Relaxed structures: Cd2ZrTiO6

In Cd2ZrTiO6, every Cd atom was replaced by Mg, Mn or Zn. Each began in the structure of Cd2ZrTiO6, and the atoms and the lattice relaxed within its symmetry.

Cd2ZrTiO6 (R3), relaxed in PBEsol (GPAW):
{"group": "R3", "cell": {"a": 5.496, "c": 14.187}, "sites": [["Cd", "3a", 0, 0, 0.1142], ["Cd", "3a", 0, 0, 0.8864], ["O", "9b", 0.0242, 0.6697, 0.3319], ["O", "9b", 0.068, 0.3984, 0.1686], ["Ti", "3a", 0, 0, 0.604], ["Zr", "3a", 0, 0, 0.3937]]}

Zn2ZrTiO6 (R3), held on the lattice of Cd2ZrTiO6, relaxed in PBEsol (GPAW):
{"group": "R3", "cell": {"a": 5.496, "c": 14.186}, "sites": [["O", "9b", 0.0135, 0.6343, 0.0051], ["O", "9b", 0.0434, 0.3757, 0.1664], ["Ti", "3a", 0, 0, 0.3921], ["Zn", "3a", 0, 0, 0.1492], ["Zn", "3a", 0, 0, 0.8377], ["Zr", "3a", 0, 0, 0.6066]]}
